Trigonal PbSnBi2 from first principles

PbSnBi2 was built from PbGeAs2 (P3m1; itself made from InN by substitution) by replacing As by Bi, then replacing Ge by Sn.

PBE: plane-wave DFT (VASP), gave the structure

Computing times, on virtual CPUs of a shared server
Method | k-points | One run
PBE (VASP) | 9×9×5 | 96 s on 1 CPU
SCAN (VASP) | 9×9×5 | 4.8 min on 2 CPUs
HSE06 (VASP) | 5×5×3 | 3.3 min on 1 CPU
One run is the wall time to compute the 4-atom cell from scratch, at fixed geometry with those k-points, plus any analysis of its bands, orbitals and charges, which differs between methods.

The density of states is a broadened average over interpolated bands, and can be 20% or more from the value at the Fermi level itself. The Fermi velocity is from interpolated bands, which at times puts it 10 to 20% too low.

Method | Formation energy (eV/atom) | Volume per atom (Å³) | Density of states at E_F (states/eV per atom) | Mean Fermi velocity (10⁵ m/s)
PBE | 0.085 | 38.61 | 0.29 | 5.7

It has no band gap in PBE. With 12×12×7 k-points in place of 9×9×5, PBE gives a mean Fermi velocity of 6.3 × 10⁵ m/s. The machine-learned potential PET-MAD-S 1.6 has no result, as it relaxes the parent to another structure.

In PBE it is unstable against its elements.

data_PbSnBi2
_symmetry_space_group_name_H-M 'P3m1'
_symmetry_Int_Tables_number 156
_cell_length_a 5.055
_cell_length_b 5.055
_cell_length_c 6.98
_cell_angle_alpha 90
_cell_angle_beta 90
_cell_angle_gamma 120
loop_
_atom_site_label
_atom_site_fract_x
_atom_site_fract_y
_atom_site_fract_z
Sn1 0.3333 0.6667 0.3395
Bi1 0.3333 0.6667 0.8679
Bi2 0 0 0.5117
Pb1 0 0 0.041